Pt4Pd (R-3m)

The starting structure is that of Pt (Fm-3m), with 1/5 of the Pt replaced by Pd in one ordered arrangement.

Method
The geometry is from PBE (VASP, 450 eV cutoff) under symmetry constraints. Single-point runs followed with SCAN (VASP). Values from the machine-learned potential PET-MAD-S 1.6 follow a separate relaxation.

Computing times, on virtual CPUs of a shared server
Method | k-points | One run
PBE (VASP) | 14×14×14 | 4.7 min on 1 CPU
SCAN (VASP) | 14×14×14 | 2.7 min on 8 CPUs
PET-MAD-S 1.6 | n/a | under 1 s on 1 CPU
One run is the wall time to compute the 5-atom cell from scratch, at fixed geometry with those k-points, plus any analysis of its bands, orbitals and charges, which differs between methods.

The density of states is a broadened average over interpolated bands, and can be 20% or more from the value at the Fermi level itself.

Properties
Property | Method and value
Formation energy (eV/atom) | PBE gives −0.016, PET-MAD-S 1.6 gives −0.022
Volume per atom (Å³) | PBE gives 15.52, PET-MAD-S 1.6 gives 15.31
Bulk modulus (GPa) | PET-MAD-S 1.6 gives 205
Density of states at E_F (states/eV per atom) | PBE gives 1.89, SCAN gives 1.72
Shear modulus (GPa) | PET-MAD-S 1.6 gives 32
Highest phonon at Γ (cm⁻¹) | PET-MAD-S 1.6 gives 191

It has no band gap in PBE, and the states at the Fermi level are mainly Pt d and Pd d. The force field EAM disagrees on the shear modulus, giving 63 GPa. Local-orbital PBE in the program SIESTA disagrees on the shear modulus, giving 53 GPa.

Stability
At 0 K, local-orbital PBE in the program SIESTA finds no imaginary vibration at the zone centre.

Structure
{"space_group": "R-3m (No. 166, hexagonal axes)", "abc_angstrom": [2.797, 2.797, 34.376], "angles": [90, 90, 120], "sites": [["Pd", "3a", 0, 0, 0], ["Pt", "6c", 0, 0, 0.3995], ["Pt", "6c", 0, 0, 0.2001]]}